Trigonal SnTiC2 from first principles

This crystal was derived from SnTiN2 (R-3m; itself made from TiN by substitution) by replacing N by C.

Structure relaxed by PBEsol in the program VASP. Relaxed separately: the machine-learned potential SevenNet-l3i5.

Computing times, on virtual CPUs of a shared server
Method | k-points | One run
PBEsol (VASP) | 14×14×14 | 2.5 min on 1 CPU
r2SCAN (VASP) | 14×14×14 | 6.2 min on 1 CPU
SevenNet-l3i5 | n/a | under 1 s on 1 CPU
One run is the wall time to compute the 4-atom cell from scratch, at fixed geometry with those k-points, plus any analysis of its bands, orbitals and charges, which differs between methods.

A machine-learned potential finds that this structure, once disturbed, distorts and gains at least 6 meV per atom. The density of states is a broadened average over interpolated bands, and can be 20% or more from the value at the Fermi level itself. The formation energy's elemental references include diamond-cubic C. The Fermi velocity is from interpolated bands, which at times puts it 10 to 20% too low.

data_SnTiC2
_symmetry_space_group_name_H-M 'R-3m'
_symmetry_Int_Tables_number 166
_cell_length_a 3.215
_cell_length_b 3.215
_cell_length_c 15.547
_cell_angle_alpha 90
_cell_angle_beta 90
_cell_angle_gamma 120
loop_
_atom_site_label
_atom_site_fract_x
_atom_site_fract_y
_atom_site_fract_z
C1 0 0 0.2439
Ti1 0 0 0.5
Sn1 0 0 0

Property | PBEsol | SevenNet-l3i5
Formation energy (eV/atom) | 0.423 | 0.352
Volume per atom (Å³) | 11.60 | 11.74
Bulk modulus (GPa) | n/a | 226
Density of states at E_F (states/eV per atom) | 0.22 | n/a
Mean Fermi velocity (10⁵ m/s) | 5.1 | n/a

It has no band gap in PBEsol, and the states at the Fermi level are mainly Ti d and C p.

At 0 K, SevenNet-l3i5 finds it unstable, with imaginary vibration in a supercell of 16 atoms (down to 62i cm⁻¹). In PBEsol it is unstable against its elements.